Relaxed structures: MgCd5HgTe7

In MgCd5HgTe7, one Te atom in 14 (site 5 of 7) was replaced by As, I or Bi. All runs used one cell of 28 atoms, in which the atoms and the lattice relaxed.

MgCd5HgTe7 (P1), relaxed in r2SCAN:
28
Lattice="0 -9.2704 0 -10.072 -2.3176 -0.0013 -5.8325 2.3176 -10.5174" pbc="T T T"
Te -10.593 -4.635 -9.427
Te -10.593 0.001 -9.427
Cd -12.187 -6.952 -9.027
Cd -12.187 -2.317 -9.027
Te -6.897 -6.953 -7.884
Te -6.897 -2.317 -7.884
Cd -8.494 -4.635 -7.513
Cd -8.494 0 -7.513
Te -13.244 -6.953 -6.394
Te -13.244 -2.318 -6.394
Cd -4.768 -6.953 -6.012
Cd -4.768 -2.318 -6.012
Te -9.546 -9.271 -4.878
Te -9.546 -4.636 -4.878
Cd -11.136 -6.953 -4.488
Cd -11.136 -2.318 -4.488
Te -5.789 -6.953 -3.365
Te -5.789 -2.317 -3.365
Hg -7.404 -9.27 -3.005
Hg -7.404 -4.635 -3.005
Te -2.169 -4.636 -1.869
Te -2.169 -0.001 -1.869
Mg -3.698 -6.953 -1.499
Mg -3.698 -2.318 -1.499
Te -8.495 -9.271 -0.374
Te -8.495 -4.635 -0.374
Cd -0.019 -9.27 -0.009
Cd -0.019 -4.635 -0.009

As substituting for Te (site 5 of 7) in MgCd5HgTe7 (P1), 1 in 14, relaxed in r2SCAN:
28
Lattice="0.0076 -9.1859 -0.0198 -10.0426 -2.2883 -0.0327 -5.8462 2.2787 -10.4713" pbc="T T T"
Cd -5.838 -6.91 -10.471
Cd -5.956 -2.327 -10.298
Te -10.558 -4.598 -9.391
Te -10.562 -0.012 -9.383
Cd -12.166 -6.903 -9.003
Cd -12.182 -2.304 -9.014
Te -6.927 -6.898 -7.86
As -6.883 -2.303 -7.866
Cd -8.364 -4.427 -7.563
Cd -8.368 -0.191 -7.547
Te -13.242 -6.859 -6.388
Te -13.24 -2.328 -6.384
Cd -4.955 -2.302 -6.145
Cd -4.774 -6.905 -6.035
Te -9.506 -9.189 -4.94
Te -9.495 -4.585 -4.928
Cd -11.104 -6.884 -4.525
Cd -11.115 -2.303 -4.498
Te -5.786 -6.891 -3.375
Te -5.776 -2.293 -3.387
Hg -7.419 -9.202 -3.028
Hg -7.409 -4.58 -3.015
Te -2.125 -4.595 -1.863
Te -2.15 0 -1.849
Mg -3.69 -6.882 -1.518
Mg -3.69 -2.31 -1.512
Te -8.468 -9.15 -0.389
Te -8.487 -4.62 -0.386

As substituting for Te (site 5 of 7) in MgCd5HgTe7 (P1), 1 in 14, relaxed in PBEsol:
28
Lattice="0.0062 -9.1022 -0.0177 -9.9457 -2.2688 -0.0355 -5.793 2.2594 -10.3711" pbc="T T T"
Cd -5.779 -6.846 -10.363
Cd -5.891 -2.302 -10.203
Te -10.466 -4.558 -9.284
Te -10.469 -0.01 -9.278
Cd -12.058 -6.84 -8.913
Cd -12.07 -2.282 -8.924
Te -6.868 -6.835 -7.784
As -6.819 -2.282 -7.791
Cd -8.286 -4.39 -7.49
Cd -8.29 -0.183 -7.477
Te -13.125 -6.797 -6.324
Te -13.118 -2.308 -6.321
Cd -4.904 -2.279 -6.082
Cd -4.734 -6.842 -5.979
Te -9.416 -9.106 -4.898
Te -9.408 -4.546 -4.887
Cd -10.998 -6.824 -4.494
Cd -11.007 -2.282 -4.466
Te -5.745 -6.828 -3.352
Te -5.733 -2.271 -3.365
Hg -7.355 -9.115 -2.999
Hg -7.346 -4.537 -2.988
Te -2.083 -4.555 -1.849
Te -2.109 -0.001 -1.833
Mg -3.657 -6.819 -1.503
Mg -3.656 -2.291 -1.498
Te -8.385 -9.068 -0.384
Te -8.401 -4.579 -0.382

I substituting for Te (site 5 of 7) in MgCd5HgTe7 (P1), 1 in 14, relaxed in r2SCAN:
28
Lattice="0.0072 -9.3888 -0.0045 -10.1216 -2.3392 0.0371 -5.8228 2.3467 -10.549" pbc="T T T"
Te -10.615 -4.681 -9.499
Te -10.621 -0.002 -9.499
Cd -12.194 -7.032 -9.083
Cd -12.203 -2.348 -9.057
Te -6.913 -7.035 -7.886
I -6.962 -2.344 -7.841
Cd -8.694 -4.884 -7.443
Cd -8.696 0.194 -7.447
Te -13.26 -7.07 -6.444
Te -13.287 -2.307 -6.437
Cd -4.757 -7.037 -6.001
Cd -4.518 -2.359 -5.872
Te -9.58 -9.383 -4.808
Te -9.606 -4.679 -4.81
Cd -11.172 -7.042 -4.484
Cd -11.188 -2.328 -4.504
Te -5.77 -7.034 -3.377
Te -5.799 -2.36 -3.39
Hg -7.314 -9.379 -2.944
Hg -7.356 -4.717 -2.94
Te -2.172 -4.686 -1.877
Te -2.168 0.002 -1.897
Mg -3.666 -7.047 -1.539
Mg -3.689 -2.333 -1.546
Te -8.568 -9.403 -0.327
Te -8.571 -4.661 -0.313
Cd -10.057 -7.032 -0.118
Cd -0.051 -9.389 -0.006

I substituting for Te (site 5 of 7) in MgCd5HgTe7 (P1), 1 in 14, relaxed in PBEsol:
28
Lattice="0.0213 -9.2832 -0.0082 -10.0202 -2.2976 0.0374 -5.7684 2.325 -10.4471" pbc="T T T"
Te -10.504 -4.613 -9.392
Te -10.517 0.01 -9.391
Cd -12.056 -6.943 -8.979
Cd -12.078 -2.31 -8.954
Te -6.816 -6.946 -7.825
I -6.878 -2.306 -7.779
Cd -8.575 -4.812 -7.381
Cd -8.58 0.185 -7.383
Te -13.126 -6.969 -6.374
Te -13.161 -2.262 -6.365
Cd -4.702 -6.956 -5.943
Cd -4.5 -2.33 -5.824
Te -9.475 -9.261 -4.774
Te -9.499 -4.608 -4.771
Cd -11.077 -2.292 -4.465
Cd -11.053 -6.944 -4.445
Te -5.728 -6.949 -3.35
Te -5.772 -2.324 -3.359
Hg -7.268 -9.267 -2.929
Hg -7.307 -4.663 -2.917
Te -2.127 -4.626 -1.865
Te -2.128 0.007 -1.884
Mg -3.624 -6.965 -1.525
Mg -3.658 -2.302 -1.533
Te -8.452 -9.278 -0.329
Te -8.465 -4.591 -0.313
Cd -9.947 -6.938 -0.099
Cd -0.02 -9.283 -0.015

Bi substituting for Te (site 5 of 7) in MgCd5HgTe7 (P1), 1 in 14, relaxed in r2SCAN:
28
Lattice="0.0007 -9.1732 -0.0023 -10.18 -2.2926 0.0059 -5.8872 2.2911 -10.55" pbc="T T T"
Te -10.73 -4.602 -9.467
Te -10.726 0.013 -9.45
Cd -12.375 -6.882 -9.062
Cd -12.337 -2.294 -9.051
Te -6.97 -6.881 -7.906
Bi -6.909 -2.294 -7.915
Cd -8.644 -4.561 -7.537
Cd -8.64 -0.027 -7.525
Te -13.355 -6.89 -6.404
Te -13.333 -2.281 -6.389
Cd -4.813 -6.887 -6.038
Cd -4.801 -2.285 -6.034
Te -9.614 -9.164 -4.862
Te -9.635 -4.597 -4.871
Cd -11.263 -6.89 -4.491
Cd -11.233 -2.284 -4.472
Te -5.839 -6.876 -3.386
Te -5.798 -2.297 -3.358
Hg -7.442 -9.194 -3.015
Hg -7.467 -4.564 -3.018
Te -2.197 -4.592 -1.894
Te -2.179 0.001 -1.863
Mg -3.751 -6.882 -1.504
Mg -3.729 -2.295 -1.472
Te -8.591 -9.176 -0.41
Te -8.575 -4.585 -0.394
Cd -0.042 -4.585 -0.03
Cd -0.022 -0.005 -0.005

Bi substituting for Te (site 5 of 7) in MgCd5HgTe7 (P1), 1 in 14, relaxed in PBEsol:
28
Lattice="0.0008 -9.0839 -0.0021 -10.0826 -2.2701 0.0079 -5.8288 2.269 -10.453" pbc="T T T"
Te -10.631 -4.558 -9.362
Te -10.629 0.015 -9.344
Cd -12.263 -6.813 -8.972
Cd -12.22 -2.272 -8.959
Te -6.902 -6.814 -7.837
Bi -6.839 -2.271 -7.846
Cd -8.556 -4.52 -7.464
Cd -8.553 -0.023 -7.454
Te -13.234 -6.823 -6.341
Te -13.211 -2.258 -6.325
Cd -4.772 -6.82 -5.985
Cd -4.753 -2.262 -5.971
Te -9.518 -9.074 -4.821
Te -9.541 -4.553 -4.83
Cd -11.154 -6.824 -4.46
Cd -11.121 -2.261 -4.441
Te -5.793 -6.808 -3.363
Te -5.752 -2.275 -3.333
Hg -7.376 -9.103 -2.984
Hg -7.402 -4.52 -2.988
Te -2.156 -4.547 -1.885
Te -2.135 0.001 -1.854
Mg -3.715 -6.817 -1.488
Mg -3.692 -2.272 -1.452
Te -8.508 -9.086 -0.405
Te -8.487 -4.54 -0.386
Cd -0.035 -4.539 -0.033
Cd -0.016 -0.006 0
